Relaxed structures: YbBO3

In YbBO3, every Yb atom was replaced by Mn or Y. Each began in the structure of YbBO3, and the atoms and the lattice relaxed within its symmetry.

YbBO3 (R-3c), relaxed in r2SCAN (VASP):
{"group": "R-3c", "cell": {"a": 4.903, "c": 16.103}, "sites": [["B", "6a", 0, 0, 0.25], ["O", "18e", 0, 0.2815, 0.25], ["Yb", "6b", 0, 0, 0]]}

YbBO3 (R-3c), relaxed in PBEsol (VASP):
{"group": "R-3c", "cell": {"a": 4.899, "c": 16.039}, "sites": [["B", "6a", 0, 0, 0.25], ["O", "18e", 0, 0.2825, 0.25], ["Yb", "6b", 0, 0, 0]]}

YbBO3 (R-3c), relaxed in rSCAN (VASP):
{"group": "R-3c", "cell": {"a": 4.896, "c": 16.079}, "sites": [["B", "6a", 0, 0, 0.25], ["O", "18e", 0, 0.2813, 0.25], ["Yb", "6b", 0, 0, 0]]}

MnBO3 (R-3c), spin-polarized, unstable to distortion according to a learned potential, relaxed in r2SCAN (VASP):
{"group": "R-3c", "cell": {"a": 4.62, "c": 14.57}, "sites": [["B", "6a", 0, 0, 0.25], ["Mn", "6b", 0, 0, 0], ["O", "18e", 0, 0.2989, 0.25]]}

YBO3 (R-3c), relaxed in r2SCAN (VASP):
{"group": "R-3c", "cell": {"a": 4.98, "c": 16.597}, "sites": [["B", "6a", 0, 0, 0.25], ["O", "18e", 0, 0.2772, 0.25], ["Y", "6b", 0, 0, 0]]}

YBO3 (R-3c), relaxed in PBEsol (VASP):
{"group": "R-3c", "cell": {"a": 4.966, "c": 16.488}, "sites": [["B", "6a", 0, 0, 0.25], ["O", "18e", 0, 0.2788, 0.25], ["Y", "6b", 0, 0, 0]]}

YBO3 (R-3c), relaxed in rSCAN (VASP):
{"group": "R-3c", "cell": {"a": 4.971, "c": 16.565}, "sites": [["B", "6a", 0, 0, 0.25], ["O", "18e", 0, 0.2771, 0.25], ["Y", "6b", 0, 0, 0]]}

MnBO3 (R-3c), held on the lattice of YbBO3, spin-polarized, relaxed in r2SCAN (VASP):
{"group": "R-3c", "cell": {"a": 4.903, "c": 16.103}, "sites": [["B", "6a", 0, 0, 0.25], ["Mn", "6b", 0, 0, 0], ["O", "18e", 0, 0.2864, 0.75]]}

MnBO3 (R-3c), held on the lattice of YbBO3, spin-polarized, relaxed in PBEsol (VASP):
{"group": "R-3c", "cell": {"a": 4.899, "c": 16.039}, "sites": [["B", "6a", 0, 0, 0.25], ["Mn", "6b", 0, 0, 0], ["O", "18e", 0, 0.2882, 0.25]]}
